Magnetic moments of Er2V3Sn5 (Cmc21)

The starting structure is that of Ho2Rh3Sn5 (Cmc21), with Ho replaced by Er, and Rh replaced by V.

Method
VASP relaxed the atoms and the lattice in PBE, with PBE PAW potentials (V_pv, Sn_d, Er_3), a 520 eV cutoff, Gaussian smearing of 0.1 eV and 6×4×6 k-points along the computed cell's own vectors. The spins are collinear and spin–orbit coupling is left out, so no moment has an orbital part. An atom's moment is the part within a sphere round it, so the atoms' moments needn't add up to the cell's. In a test, such moments on V to Ni lay typically 0.2 to 0.4 μB from measured ordered moments. In a test, a search of spin orders like the one below ended with antiparallel spins for three in four known antiferromagnets, and with parallel ones for seven in eight ferromagnets.

Computing times, on virtual CPUs of a shared server
Method | k-points | Work | Runs | Total CPU time
PBE (VASP) | 6×4×6 | 1 cell of 20 atoms, relaxed | 9 | 46 h
A total includes any relaxation, mostly from another method's geometry, and further runs for band edges, spin states, other properties or references, whose cells and meshes can differ.

The 4f electrons of Er are frozen in the core, as in Er³⁺, so no computed moment includes theirs. By Hund's rules the free ion has 9 μB, from spin and orbit together, and a crystal's field can lower that. The PBE formation energy is against the pure elements, each relaxed by the same method, and has no fitted corrections. In a test on known compounds, such values lay typically 0.05 eV per atom from measured enthalpies, and over 0.18 in one case of ten. It doesn't show whether the crystal is stable against other compounds.

Structure
The crystal is orthorhombic (Cmc21). Its 20-atom cell in POSCAR format:
Er2V3Sn5
1.0
4.3442 0 0
0 0 7.6217
2.1721 -13.6106 0
V Sn Er
6 10 4
Direct
0.9545 0.9377 0.091
0.0455 0.4377 0.909
0.2095 0.8155 0.5809
0.7905 0.3155 0.4191
0.621 0.9653 0.758
0.379 0.4653 0.242
0.1125 0.711 0.7751
0.8875 0.211 0.2249
0.2802 0.5394 0.4396
0.7198 0.0394 0.5604
0.4015 0.8407 0.1969
0.5985 0.3407 0.8031
0.0516 0.0566 0.8968
0.9484 0.5566 0.1032
0.6998 0.5846 0.6005
0.3002 0.0846 0.3995
0.8206 0.7883 0.3587
0.1794 0.2883 0.6413
0.522 0.733 0.956
0.478 0.233 0.044

Spin moments in μB, without the 4f electrons of Er, in the same order of atoms:
PBE: 2.15 2.15 1.81 1.81 2.31 2.31 −0.05 −0.05 −0.06 −0.06 −0.04 −0.04 −0.04 −0.04 −0.02 −0.02 −0.10 −0.10 0.17 0.17

Results
Property | Method and value
Net spin moment of the 20-atom cell, without the 4f electrons of Er | PBE gives 14.60 μB
Formation energy | PBE gives −0.109 eV/atom
Volume | PBE gives 22.53 Å³ per atom

In PBE the state given has parallel spins, and no gap or one of under 0.1 eV. Its spins started with sizes of 2.5 μB on V. The crystal was first relaxed from a start with parallel spins, and two other patterns of signs were then tried at that geometry. The first state is the one given. The nearest other had antiparallel spins that don't cancel, with a net moment of 5.43 μB for this cell, and lay 54 meV per atom of V above it. An order that wasn't tried may lie lower. The relaxation kept the symmetry of the atoms and their starting spins. Any distortions of under 0.02 Å were then averaged out.